Relaxed structures: Hf3Zn2In

The outermost plane of Zn on both faces of a (101) film of Hf3Zn2In was replaced by Al, Cu or Ag. The film has 24 atoms in its cell. They relaxed, at the in-plane lattice that an earlier step gave it.

A (101) film of Hf3Zn2In, about 12 Å thick ({301} on the underlying tetragonal axes), relaxed in PBEsol:
24
Lattice="12.6041 0 0 0 3.008 0 0 0 23.7654" pbc="T T F"
Zn 1.381 1.504 6.644
Hf 8.2 0 6.781
In 5.578 1.504 7.305
Hf 11.816 0 7.535
Hf 3.049 0 8.338
Zn 9.632 1.504 8.58
Zn 0.802 1.504 9.447
Hf 7.427 0 9.569
In 4.871 1.504 10.368
Hf 11.166 0 10.453
Hf 2.344 0 11.334
Zn 8.897 1.504 11.486
Zn 0.117 1.504 12.279
Hf 6.67 0 12.431
Hf 10.453 0 13.312
In 4.143 1.504 13.397
Hf 1.588 0 14.196
Zn 8.213 1.504 14.318
Zn 11.987 1.504 15.185
Hf 5.966 0 15.427
Hf 9.803 0 16.23
In 3.436 1.504 16.46
Hf 0.814 0 16.984
Zn 7.633 1.504 17.121

A (101) film of Hf3Zn2In, about 12 Å thick ({301} on the underlying tetragonal axes), relaxed in r2SCAN:
24
Lattice="12.6041 0 0 0 3.008 0 0 0 23.7654" pbc="T T F"
Zn 1.427 1.504 6.565
Hf 8.298 0 6.667
In 5.65 1.504 7.188
Hf 11.826 0 7.364
Hf 3.123 0 8.26
Zn 9.665 1.504 8.553
Zn 0.83 1.504 9.319
Hf 7.451 0 9.523
Hf 11.21 0 10.4
In 4.887 1.504 10.363
Hf 2.314 0 11.303
Zn 8.935 1.504 11.438
Zn 0.079 1.504 12.328
Hf 6.7 0 12.462
Hf 10.409 0 13.365
In 4.127 1.504 13.402
Hf 1.563 0 14.242
Zn 8.185 1.504 14.447
Zn 11.953 1.504 15.212
Hf 5.891 0 15.505
Hf 9.792 0 16.402
In 3.365 1.504 16.578
Hf 0.716 0 17.099
Zn 7.588 1.504 17.201

A (101) film of Hf3Zn2In, about 12 Å thick ({301} on the underlying tetragonal axes), with Al for the outermost Zn, relaxed in PBEsol:
24
Lattice="12.6041 0 0 0 3.008 0 0 0 23.4742" pbc="T T F"
Al 1.372 1.504 6.472
Hf 8.28 0 6.641
In 5.644 1.504 7.144
Hf 11.761 0 7.332
Hf 3.105 0 8.171
Zn 9.621 1.504 8.514
Zn 0.817 1.504 9.17
Hf 7.414 0 9.433
Hf 11.192 0 10.298
In 4.875 1.504 10.263
Hf 2.29 0 11.15
Zn 8.925 1.504 11.296
Zn 0.089 1.504 12.178
Hf 6.725 0 12.324
Hf 10.427 0 13.176
In 4.139 1.504 13.212
Hf 1.6 0 14.041
Zn 8.197 1.504 14.304
Zn 11.997 1.504 14.96
Hf 5.91 0 15.303
Hf 9.858 0 16.143
In 3.37 1.504 16.33
Hf 0.735 0 16.834
Al 7.643 1.504 17.002

A (101) film of Hf3Zn2In, about 12 Å thick ({301} on the underlying tetragonal axes), with Al for the outermost Zn, relaxed in r2SCAN:
24
Lattice="12.6041 0 0 0 3.008 0 0 0 23.4742" pbc="T T F"
Al 1.441 1.504 6.375
Hf 8.383 0 6.534
In 5.717 1.504 6.98
Hf 11.803 0 7.194
Hf 3.187 0 8.097
Zn 9.66 1.504 8.485
Zn 0.863 1.504 9.051
Hf 7.41 0 9.369
Hf 11.251 0 10.258
In 4.881 1.504 10.267
Hf 2.253 0 11.131
Zn 8.96 1.504 11.222
Hf 6.762 0 12.343
Zn 0.055 1.504 12.252
Hf 10.368 0 13.216
In 4.134 1.504 13.207
Hf 1.605 0 14.105
Zn 8.152 1.504 14.424
Zn 11.959 1.504 14.989
Hf 5.827 0 15.377
Hf 9.816 0 16.281
In 3.298 1.504 16.494
Hf 0.632 0 16.94
Al 7.574 1.504 17.099

A (101) film of Hf3Zn2In, about 12 Å thick ({301} on the underlying tetragonal axes), with Cu for the outermost Zn, relaxed in PBEsol:
24
Lattice="12.6041 0 0 0 3.008 0 0 0 23.4742" pbc="T T F"
Hf 8.165 0 6.62
Cu 1.403 1.504 6.627
In 5.538 1.504 7.16
Hf 11.916 0 7.423
Hf 2.998 0 8.199
Zn 9.665 1.504 8.372
Hf 7.434 0 9.402
Zn 0.797 1.504 9.38
In 4.862 1.504 10.211
Hf 11.16 0 10.302
Hf 2.344 0 11.209
Zn 8.9 1.504 11.333
Zn 0.115 1.504 12.142
Hf 6.671 0 12.265
Hf 10.458 0 13.173
In 4.152 1.504 13.263
Hf 1.58 0 14.072
Zn 8.218 1.504 14.095
Zn 11.954 1.504 15.102
Hf 6.016 0 15.275
Hf 9.703 0 16.051
In 3.476 1.504 16.314
Cu 7.612 1.504 16.847
Hf 0.85 0 16.855

A (101) film of Hf3Zn2In, about 12 Å thick ({301} on the underlying tetragonal axes), with Cu for the outermost Zn, relaxed in r2SCAN:
24
Lattice="12.6041 0 0 0 3.008 0 0 0 23.4742" pbc="T T F"
Hf 8.19 0 6.49
Cu 1.47 1.504 6.492
In 5.559 1.504 7.078
Hf 11.985 0 7.288
Hf 3.009 0 8.135
Zn 9.717 1.504 8.242
Hf 7.492 0 9.348
Zn 0.806 1.504 9.33
Hf 11.157 0 10.24
In 4.887 1.504 10.17
Hf 2.355 0 11.203
Zn 8.916 1.504 11.351
Zn 0.099 1.504 12.123
Hf 6.659 0 12.272
Hf 10.462 0 13.235
In 4.128 1.504 13.304
Hf 1.522 0 14.126
Zn 8.209 1.504 14.144
Zn 11.902 1.504 15.232
Hf 6.006 0 15.34
Hf 9.634 0 16.186
In 3.455 1.504 16.396
Hf 0.824 0 16.984
Cu 7.544 1.504 16.982

A (101) film of Hf3Zn2In, about 12 Å thick ({301} on the underlying tetragonal axes), with Ag for the outermost Zn, relaxed in PBEsol:
24
Lattice="12.6041 0 0 0 3.008 0 0 0 23.4742" pbc="T T F"
Ag 1.457 1.504 6.311
Hf 8.168 0 6.623
In 5.527 1.504 7.141
Hf 11.871 0 7.462
Hf 3.021 0 8.232
Zn 9.643 1.504 8.398
Hf 7.408 0 9.397
Zn 0.795 1.504 9.391
In 4.858 1.504 10.221
Hf 11.155 0 10.314
Hf 2.342 0 11.213
Zn 8.892 1.504 11.327
Zn 0.122 1.504 12.148
Hf 6.673 0 12.261
Hf 10.464 0 13.16
In 4.156 1.504 13.253
Hf 1.607 0 14.077
Zn 8.219 1.504 14.083
Zn 11.976 1.504 15.076
Hf 5.994 0 15.242
Hf 9.747 0 16.012
In 3.487 1.504 16.334
Hf 0.846 0 16.851
Ag 7.557 1.504 17.164

A (101) film of Hf3Zn2In, about 12 Å thick ({301} on the underlying tetragonal axes), with Ag for the outermost Zn, relaxed in r2SCAN:
24
Lattice="12.6041 0 0 0 3.008 0 0 0 23.4742" pbc="T T F"
Ag 1.592 1.504 6.012
Hf 8.167 0 6.476
In 5.519 1.504 7.078
Hf 12.074 0 7.365
Hf 2.942 0 8.142
Zn 9.758 1.504 8.181
Hf 7.511 0 9.329
Zn 0.808 1.504 9.417
In 4.888 1.504 10.125
Hf 11.128 0 10.255
Hf 2.402 0 11.241
Zn 8.895 1.504 11.373
Zn 0.119 1.504 12.101
Hf 6.612 0 12.233
Hf 10.491 0 13.219
In 4.126 1.504 13.349
Hf 1.504 0 14.145
Zn 8.207 1.504 14.058
Hf 6.073 0 15.332
Zn 11.861 1.504 15.293
Hf 9.545 0 16.11
In 3.495 1.504 16.397
Hf 0.847 0 16.998
Ag 7.422 1.504 17.463
